Relaxed structures: Nb2Ti3V4

Biaxial strain was applied to Nb2Ti3V4 in the (0001) plane. Positive strain is tensile. Indices refer to the conventional cell of the ordered crystal (P-3m1). The atoms and the rest of the lattice relaxed, so that the only stress is the imposed one.

Nb2Ti3V4 (P-3m1), relaxed in r2SCAN+SOC:
{"group": "P-3m1", "cell": {"a": 4.672, "c": 7.427}, "sites": [["Nb", "2d", "1/3", "2/3", 0.214], ["Ti", "1a", 0, 0, 0], ["Ti", "2d", "1/3", "2/3", 0.5623], ["V", "2c", 0, 0, 0.3544], ["V", "2d", "1/3", "2/3", 0.9014]]}

Nb2Ti3V4 (P-3m1), relaxed in HISS:
{"group": "P-3m1", "cell": {"a": 4.738, "c": 7.176}, "sites": [["Nb", "2d", "1/3", "2/3", 0.2147], ["Ti", "1a", 0, 0, 0], ["Ti", "2d", "1/3", "2/3", 0.5692], ["V", "2c", 0, 0, 0.3715], ["V", "2d", "1/3", "2/3", 0.901]]}

Nb2Ti3V4 (P-3m1), -1% biaxial strain in the (0001) plane, relaxed in r2SCAN:
{"group": "P-3m1", "cell": {"a": 4.622, "c": 7.534}, "sites": [["Nb", "2d", "1/3", "2/3", 0.2144], ["Ti", "1a", 0, 0, 0], ["Ti", "2d", "1/3", "2/3", 0.5616], ["V", "2c", 0, 0, 0.3529], ["V", "2d", "1/3", "2/3", 0.903]]}

Nb2Ti3V4 (P-3m1), -1% biaxial strain in the (0001) plane, relaxed in PBEsol:
{"group": "P-3m1", "cell": {"a": 4.553, "c": 7.533}, "sites": [["Nb", "2d", "1/3", "2/3", 0.215], ["Ti", "1a", 0, 0, 0], ["Ti", "2d", "1/3", "2/3", 0.5608], ["V", "2c", 0, 0, 0.3518], ["V", "2d", "1/3", "2/3", 0.9019]]}

Nb2Ti3V4 (P-3m1), -1% biaxial strain in the (0001) plane, relaxed in r2SCAN+SOC:
{"group": "P-3m1", "cell": {"a": 4.626, "c": 7.522}, "sites": [["Nb", "2d", "1/3", "2/3", 0.2144], ["Ti", "1a", 0, 0, 0], ["Ti", "2d", "1/3", "2/3", 0.5616], ["V", "2c", 0, 0, 0.3532], ["V", "2d", "1/3", "2/3", 0.903]]}

Nb2Ti3V4 (P-3m1), -1% biaxial strain in the (0001) plane, relaxed in HSE06:
{"group": "P-3m1", "cell": {"a": 4.677, "c": 7.291}, "sites": [["Nb", "2d", "1/3", "2/3", 0.2144], ["Ti", "1a", 0, 0, 0], ["Ti", "2d", "1/3", "2/3", 0.5641], ["V", "2c", 0, 0, 0.365], ["V", "2d", "1/3", "2/3", 0.9028]]}

Nb2Ti3V4 (P-3m1), -1% biaxial strain in the (0001) plane, relaxed in HISS:
{"group": "P-3m1", "cell": {"a": 4.691, "c": 7.213}, "sites": [["Nb", "2d", "1/3", "2/3", 0.2146], ["Ti", "1a", 0, 0, 0], ["Ti", "2d", "1/3", "2/3", 0.5683], ["V", "2c", 0, 0, 0.3714], ["V", "2d", "1/3", "2/3", 0.9013]]}

Nb2Ti3V4 (P-3m1), +1% biaxial strain in the (0001) plane, relaxed in r2SCAN:
{"group": "P-3m1", "cell": {"a": 4.715, "c": 7.356}, "sites": [["Nb", "2d", "1/3", "2/3", 0.2139], ["Ti", "1a", 0, 0, 0], ["Ti", "2d", "1/3", "2/3", 0.563], ["V", "2c", 0, 0, 0.3552], ["V", "2d", "1/3", "2/3", 0.9]]}

Nb2Ti3V4 (P-3m1), +1% biaxial strain in the (0001) plane, relaxed in PBEsol:
{"group": "P-3m1", "cell": {"a": 4.645, "c": 7.357}, "sites": [["Nb", "2d", "1/3", "2/3", 0.2143], ["Ti", "1a", 0, 0, 0], ["Ti", "2d", "1/3", "2/3", 0.5622], ["V", "2c", 0, 0, 0.353], ["V", "2d", "1/3", "2/3", 0.8992]]}

Nb2Ti3V4 (P-3m1), +1% biaxial strain in the (0001) plane, relaxed in r2SCAN+SOC:
{"group": "P-3m1", "cell": {"a": 4.719, "c": 7.345}, "sites": [["Nb", "2d", "1/3", "2/3", 0.214], ["Ti", "1a", 0, 0, 0], ["Ti", "2d", "1/3", "2/3", 0.5631], ["V", "2c", 0, 0, 0.3555], ["V", "2d", "1/3", "2/3", 0.9]]}

Nb2Ti3V4 (P-3m1), +1% biaxial strain in the (0001) plane, relaxed in HSE06:
{"group": "P-3m1", "cell": {"a": 4.771, "c": 7.195}, "sites": [["Nb", "2d", "1/3", "2/3", 0.2143], ["Ti", "1a", 0, 0, 0], ["Ti", "2d", "1/3", "2/3", 0.566], ["V", "2c", 0, 0, 0.3658], ["V", "2d", "1/3", "2/3", 0.9012]]}

Nb2Ti3V4 (P-3m1), +1% biaxial strain in the (0001) plane, relaxed in HISS:
{"group": "P-3m1", "cell": {"a": 4.786, "c": 7.142}, "sites": [["Nb", "2d", "1/3", "2/3", 0.2146], ["Ti", "1a", 0, 0, 0], ["Ti", "2d", "1/3", "2/3", 0.5699], ["V", "2c", 0, 0, 0.3715], ["V", "2d", "1/3", "2/3", 0.9007]]}

Nb2Ti3V4 (P-3m1), +2% biaxial strain in the (0001) plane, relaxed in r2SCAN (doubtful):
{"group": "P-3m1", "cell": {"a": 4.762, "c": 7.283}, "sites": [["Nb", "2d", "1/3", "2/3", 0.2139], ["Ti", "1a", 0, 0, 0], ["Ti", "2d", "1/3", "2/3", 0.5639], ["V", "2c", 0, 0, 0.3564], ["V", "2d", "1/3", "2/3", 0.8989]]}

Nb2Ti3V4 (P-3m1), +2% biaxial strain in the (0001) plane, relaxed in PBEsol:
{"group": "P-3m1", "cell": {"a": 4.691, "c": 7.283}, "sites": [["Nb", "2d", "1/3", "2/3", 0.2143], ["Ti", "1a", 0, 0, 0], ["Ti", "2d", "1/3", "2/3", 0.5631], ["V", "2c", 0, 0, 0.3535], ["V", "2d", "1/3", "2/3", 0.8977]]}

Nb2Ti3V4 (P-3m1), +2% biaxial strain in the (0001) plane, relaxed in r2SCAN+SOC:
{"group": "P-3m1", "cell": {"a": 4.766, "c": 7.277}, "sites": [["Nb", "2d", "1/3", "2/3", 0.214], ["Ti", "1a", 0, 0, 0], ["Ti", "2d", "1/3", "2/3", 0.564], ["V", "2c", 0, 0, 0.3565], ["V", "2d", "1/3", "2/3", 0.899]]}

Nb2Ti3V4 (P-3m1), +2% biaxial strain in the (0001) plane, relaxed in HSE06:
{"group": "P-3m1", "cell": {"a": 4.819, "c": 7.16}, "sites": [["Nb", "2d", "1/3", "2/3", 0.2143], ["Ti", "1a", 0, 0, 0], ["Ti", "2d", "1/3", "2/3", 0.5668], ["V", "2c", 0, 0, 0.3661], ["V", "2d", "1/3", "2/3", 0.9007]]}

Nb2Ti3V4 (P-3m1), +2% biaxial strain in the (0001) plane, relaxed in HISS:
{"group": "P-3m1", "cell": {"a": 4.833, "c": 7.111}, "sites": [["Nb", "2d", "1/3", "2/3", 0.2146], ["Ti", "1a", 0, 0, 0], ["Ti", "2d", "1/3", "2/3", 0.5706], ["V", "2c", 0, 0, 0.3715], ["V", "2d", "1/3", "2/3", 0.9006]]}

Nb2Ti3V4 (P-3m1), +2% biaxial strain in the (0001) plane, other dimensions held, relaxed in r2SCAN:
{"group": "P-3m1", "cell": {"a": 4.762, "c": 7.439}, "sites": [["Nb", "2d", "1/3", "2/3", 0.2136], ["Ti", "1a", 0, 0, 0], ["Ti", "2d", "1/3", "2/3", 0.5626], ["V", "2c", 0, 0, 0.3566], ["V", "2d", "1/3", "2/3", 0.9018]]}

Nb2Ti3V4 (P-3m1), +2% biaxial strain in the (0001) plane, other dimensions held, relaxed in PBEsol:
{"group": "P-3m1", "cell": {"a": 4.691, "c": 7.44}, "sites": [["Nb", "2d", "1/3", "2/3", 0.214], ["Ti", "1a", 0, 0, 0], ["Ti", "2d", "1/3", "2/3", 0.5618], ["V", "2c", 0, 0, 0.3542], ["V", "2d", "1/3", "2/3", 0.9008]]}

Nb2Ti3V4 (P-3m1), +2% biaxial strain in the (0001) plane, other dimensions held, relaxed in r2SCAN+SOC:
{"group": "P-3m1", "cell": {"a": 4.766, "c": 7.426}, "sites": [["Nb", "2d", "1/3", "2/3", 0.2137], ["Ti", "1a", 0, 0, 0], ["Ti", "2d", "1/3", "2/3", 0.5627], ["V", "2c", 0, 0, 0.3571], ["V", "2d", "1/3", "2/3", 0.9018]]}

Nb2Ti3V4 (P-3m1), +2% biaxial strain in the (0001) plane, other dimensions held, relaxed in HSE06:
{"group": "P-3m1", "cell": {"a": 4.819, "c": 7.236}, "sites": [["Nb", "2d", "1/3", "2/3", 0.2141], ["Ti", "1a", 0, 0, 0], ["Ti", "2d", "1/3", "2/3", 0.5664], ["V", "2c", 0, 0, 0.3675], ["V", "2d", "1/3", "2/3", 0.9021]]}

Nb2Ti3V4 (P-3m1), +2% biaxial strain in the (0001) plane, other dimensions held, relaxed in HISS:
{"group": "P-3m1", "cell": {"a": 4.833, "c": 7.174}, "sites": [["Nb", "2d", "1/3", "2/3", 0.2144], ["Ti", "1a", 0, 0, 0], ["Ti", "2d", "1/3", "2/3", 0.5707], ["V", "2c", 0, 0, 0.3726], ["V", "2d", "1/3", "2/3", 0.9013]]}
